Relaxed structures: Sc4C2SbTe

In Sc4C2SbTe, every C atom was replaced by B, N or O. Each began in the structure of Sc4C2SbTe, and the atoms and the lattice relaxed within its symmetry.

Sc4C2SbTe (P-6m2), relaxed in PBEsol (our DFT code):
{"group": "P-6m2", "cell": {"a": 3.441, "c": 13.684}, "sites": [["C", "2i", "2/3", "1/3", 0.2557], ["Sb", "1a", 0, 0, 0], ["Sc", "2g", 0, 0, 0.3414], ["Sc", "2h", "1/3", "2/3", 0.169], ["Te", "1d", "1/3", "2/3", 0.5]]}

Sc4C2SbTe (P-6m2), relaxed in vdW-DF2 (VASP):
{"group": "P-6m2", "cell": {"a": 3.575, "c": 13.984}, "sites": [["C", "2i", "2/3", "1/3", 0.2554], ["Sb", "1a", 0, 0, 0], ["Sc", "2g", 0, 0, 0.3403], ["Sc", "2h", "1/3", "2/3", 0.1695], ["Te", "1d", "1/3", "2/3", 0.5]]}

Sc4B2SbTe (P-6m2), relaxed in vdW-DF2 (VASP):
{"group": "P-6m2", "cell": {"a": 3.662, "c": 14.454}, "sites": [["B", "2i", "2/3", "1/3", 0.2569], ["Sb", "1a", 0, 0, 0], ["Sc", "2g", 0, 0, 0.3478], ["Sc", "2h", "1/3", "2/3", 0.1673], ["Te", "1d", "1/3", "2/3", 0.5]]}

Sc4B2SbTe (P-6m2), relaxed in r2SCAN (our DFT code):
{"group": "P-6m2", "cell": {"a": 3.58, "c": 14.178}, "sites": [["B", "2i", "2/3", "1/3", 0.2569], ["Sb", "1a", 0, 0, 0], ["Sc", "2g", 0, 0, 0.3512], ["Sc", "2h", "1/3", "2/3", 0.1624], ["Te", "1d", "1/3", "2/3", 0.5]]}

Sc4N2SbTe (P-6m2), relaxed in vdW-DF2 (VASP):
{"group": "P-6m2", "cell": {"a": 3.524, "c": 13.67}, "sites": [["N", "2i", "2/3", "1/3", 0.2551], ["Sb", "1a", 0, 0, 0], ["Sc", "2g", 0, 0, 0.3405], ["Sc", "2h", "1/3", "2/3", 0.1703], ["Te", "1d", "1/3", "2/3", 0.5]]}

Sc4N2SbTe (P-6m2), relaxed in r2SCAN (our DFT code):
{"group": "P-6m2", "cell": {"a": 3.43, "c": 13.402}, "sites": [["N", "2i", "2/3", "1/3", 0.2552], ["Sb", "1a", 0, 0, 0], ["Sc", "2g", 0, 0, 0.3415], ["Sc", "2h", "1/3", "2/3", 0.1694], ["Te", "1d", "1/3", "2/3", 0.5]]}

Sc4O2SbTe (P-6m2), relaxed in vdW-DF2 (VASP):
{"group": "P-6m2", "cell": {"a": 3.605, "c": 13.123}, "sites": [["O", "2i", "2/3", "1/3", 0.251], ["Sb", "1a", 0, 0, 0], ["Sc", "2g", 0, 0, 0.3392], ["Sc", "2h", "1/3", "2/3", 0.165], ["Te", "1d", "1/3", "2/3", 0.5]]}

Sc4O2SbTe (P-6m2), relaxed in r2SCAN (our DFT code):
{"group": "P-6m2", "cell": {"a": 3.492, "c": 12.891}, "sites": [["O", "2i", "2/3", "1/3", 0.2512], ["Sb", "1a", 0, 0, 0], ["Sc", "2g", 0, 0, 0.3402], ["Sc", "2h", "1/3", "2/3", 0.1651], ["Te", "1d", "1/3", "2/3", 0.5]]}

Sc4B2SbTe (P-6m2), held on the lattice of Sc4C2SbTe, relaxed in PBEsol (our DFT code):
{"group": "P-6m2", "cell": {"a": 3.441, "c": 13.685}, "sites": [["B", "2i", "2/3", "1/3", 0.256], ["Sb", "1a", 0, 0, 0], ["Sc", "2g", 0, 0, 0.3512], ["Sc", "2h", "1/3", "2/3", 0.1596], ["Te", "1d", "1/3", "2/3", 0.5]]}

Sc4B2SbTe (P-6m2), held on the lattice of Sc4C2SbTe, relaxed in vdW-DF2 (VASP):
{"group": "P-6m2", "cell": {"a": 3.575, "c": 13.985}, "sites": [["B", "2i", "2/3", "1/3", 0.2555], ["Sb", "1a", 0, 0, 0], ["Sc", "2g", 0, 0, 0.348], ["Sc", "2h", "1/3", "2/3", 0.1628], ["Te", "1d", "1/3", "2/3", 0.5]]}

Sc4B2SbTe (P-6m2), held on the lattice of Sc4C2SbTe, relaxed in r2SCAN (our DFT code):
{"group": "P-6m2", "cell": {"a": 3.495, "c": 13.706}, "sites": [["B", "2i", "2/3", "1/3", 0.2558], ["Sb", "1a", 0, 0, 0], ["Sc", "2g", 0, 0, 0.3512], ["Sc", "2h", "1/3", "2/3", 0.1594], ["Te", "1d", "1/3", "2/3", 0.5]]}
